Monoclinic ScVAlAs from first principles

The starting structure is that of ZrSi (Pnma), with Si replaced by equal parts of Al and As and Zr replaced by equal parts of Sc and V in one ordered arrangement.

The geometry is from PBEsol (VASP, 500 eV cutoff) under symmetry constraints. Values from the machine-learned potential PET-OMat-S follow a separate relaxation.

Computing times, on virtual CPUs of a shared server
Method | k-points | One run
PBEsol (VASP) | 7×9×5 | 4.8 min on 1 CPU
PET-OMat-S | n/a | under 1 s on 1 CPU
One run is the wall time to compute the 8-atom cell from scratch, at fixed geometry with those k-points, plus any analysis of its bands, orbitals and charges, which differs between methods.

The density of states is a broadened average over interpolated bands, and can be 20% or more from the value at the Fermi level itself. The k-mesh alone can make changes of about 3% in the density of states, so its trend here is hardly resolved.

The crystal is monoclinic, Pm (No. 6), with a = 5.166 Å, b = 3.723 Å, c = 6.779 Å, β = 90.0°. Its sites are Al 1a (0.340, 0, 0.952), 1b (0.856, 1/2, 0.543); Sc 1a (0.867, 0, 0.826), 1a (0.629, 0, 0.321); V 1b (0.132, 1/2, 0.183), 1b (0.377, 1/2, 0.672); As 1b (0.648, 1/2, 0.047), 1a (0.152, 0, 0.456).

Formation energy (eV/atom): PBEsol gives −0.417, PET-OMat-S gives −0.378
Volume per atom (Å³): PBEsol gives 16.30, PET-OMat-S gives 16.96
Bulk modulus (GPa): PET-OMat-S gives 97
Density of states at E_F (states/eV per atom): PBEsol gives 0.48

It has no band gap in PBEsol, and the states at the Fermi level are mainly V d.

At 0 K, PET-OMat-S finds no imaginary vibration in a supercell of 64 atoms.